Relaxed structures: SnTe

Films of SnTe with (001) faces were cut to different thicknesses. Each has the bulk's composition, and bare surfaces. The in-plane lattice was held at the bulk's, and all atoms relaxed.

The (001) surface of SnTe (Fm-3m), 18.9 Å film, relaxed in PBEsol (GPAW):
12
Lattice="4.4369 0 0 0 4.4369 0 0 0 28.7243" pbc="T T F"
Te 0 0 6.5
Sn 2.218 2.218 6.697
Sn 0 0 9.493
Te 2.218 2.218 9.65
Te 0 0 12.771
Sn 2.218 2.218 12.901
Sn 0 0 15.823
Te 2.218 2.218 15.954
Te 0 0 19.074
Sn 2.218 2.218 19.231
Sn 0 0 22.028
Te 2.218 2.218 22.225
